Relaxed structures: PdIr

Biaxial strain was applied to PdIr in the (0001) plane. Positive strain is tensile. Indices refer to the conventional cell of the ordered crystal (R-3m). On the cubic axes of the simpler crystal in which Pd and Ir aren't told apart, (0001) is of the type {111}. The atoms and the rest of the lattice relaxed, so that the only stress is the imposed one.

PdIr (R-3m), relaxed in r2SCAN (VASP):
{"group": "R-3m", "cell": {"a": 2.744, "c": 26.82}, "sites": [["Ir", "6c", 0, 0, 0.1267], ["Pd", "6c", 0, 0, 0.3761]]}

PdIr (R-3m), -2.4% biaxial strain in the (0001) plane, relaxed in PBEsol (VASP):
{"group": "R-3m", "cell": {"a": 2.66, "c": 27.095}, "sites": [["Ir", "6c", 0, 0, 0.1266], ["Pd", "6c", 0, 0, 0.376]]}

PdIr (R-3m), -2.4% biaxial strain in the (0001) plane, relaxed in r2SCAN (VASP):
{"group": "R-3m", "cell": {"a": 2.678, "c": 27.324}, "sites": [["Ir", "6c", 0, 0, 0.3732], ["Pd", "6c", 0, 0, 0.1238]]}

PdIr (R-3m), -2.4% biaxial strain in the (0001) plane, relaxed in PBE (SIESTA):
{"group": "R-3m", "cell": {"a": 2.691, "c": 27.413}, "sites": [["Ir", "6c", 0, 0, 0.3732], ["Pd", "6c", 0, 0, 0.1237]]}

PdIr (R-3m), -1.2% biaxial strain in the (0001) plane, relaxed in PBEsol (VASP):
{"group": "R-3m", "cell": {"a": 2.692, "c": 26.847}, "sites": [["Ir", "6c", 0, 0, 0.3735], ["Pd", "6c", 0, 0, 0.124]]}

PdIr (R-3m), -1.2% biaxial strain in the (0001) plane, relaxed in r2SCAN (VASP):
{"group": "R-3m", "cell": {"a": 2.711, "c": 27.058}, "sites": [["Ir", "6c", 0, 0, 0.3732], ["Pd", "6c", 0, 0, 0.1238]]}

PdIr (R-3m), -1.2% biaxial strain in the (0001) plane, relaxed in PBE (SIESTA):
{"group": "R-3m", "cell": {"a": 2.724, "c": 27.167}, "sites": [["Ir", "6c", 0, 0, 0.3732], ["Pd", "6c", 0, 0, 0.1237]]}

PdIr (R-3m), +1.2% biaxial strain in the (0001) plane, relaxed in PBEsol (VASP):
{"group": "R-3m", "cell": {"a": 2.758, "c": 26.406}, "sites": [["Ir", "6c", 0, 0, 0.1265], ["Pd", "6c", 0, 0, 0.376]]}

PdIr (R-3m), +1.2% biaxial strain in the (0001) plane, relaxed in r2SCAN (VASP):
{"group": "R-3m", "cell": {"a": 2.777, "c": 26.6}, "sites": [["Ir", "6c", 0, 0, 0.1267], ["Pd", "6c", 0, 0, 0.3761]]}

PdIr (R-3m), +1.2% biaxial strain in the (0001) plane, relaxed in PBE (SIESTA):
{"group": "R-3m", "cell": {"a": 2.79, "c": 26.729}, "sites": [["Ir", "6c", 0, 0, 0.1268], ["Pd", "6c", 0, 0, 0.3762]]}

PdIr (R-3m), +2.4% biaxial strain in the (0001) plane, relaxed in PBEsol (VASP):
{"group": "R-3m", "cell": {"a": 2.79, "c": 26.195}, "sites": [["Ir", "6c", 0, 0, 0.3735], ["Pd", "6c", 0, 0, 0.1241]]}

PdIr (R-3m), +2.4% biaxial strain in the (0001) plane, relaxed in r2SCAN (VASP):
{"group": "R-3m", "cell": {"a": 2.81, "c": 26.386}, "sites": [["Ir", "6c", 0, 0, 0.3732], ["Pd", "6c", 0, 0, 0.1239]]}

PdIr (R-3m), +2.4% biaxial strain in the (0001) plane, relaxed in PBE (SIESTA):
{"group": "R-3m", "cell": {"a": 2.823, "c": 26.521}, "sites": [["Ir", "6c", 0, 0, 0.1268], ["Pd", "6c", 0, 0, 0.3762]]}

PdIr (R-3m), +2.4% biaxial strain in the (0001) plane, other dimensions held, relaxed in PBEsol (VASP):
{"group": "R-3m", "cell": {"a": 2.79, "c": 26.621}, "sites": [["Ir", "6c", 0, 0, 0.3732], ["Pd", "6c", 0, 0, 0.1237]]}

PdIr (R-3m), +2.4% biaxial strain in the (0001) plane, other dimensions held, relaxed in r2SCAN (VASP):
{"group": "R-3m", "cell": {"a": 2.81, "c": 26.82}, "sites": [["Ir", "6c", 0, 0, 0.3729], ["Pd", "6c", 0, 0, 0.1235]]}

PdIr (R-3m), +2.4% biaxial strain in the (0001) plane, other dimensions held, relaxed in PBE (SIESTA):
{"group": "R-3m", "cell": {"a": 2.823, "c": 26.939}, "sites": [["Ir", "6c", 0, 0, 0.1271], ["Pd", "6c", 0, 0, 0.3766]]}
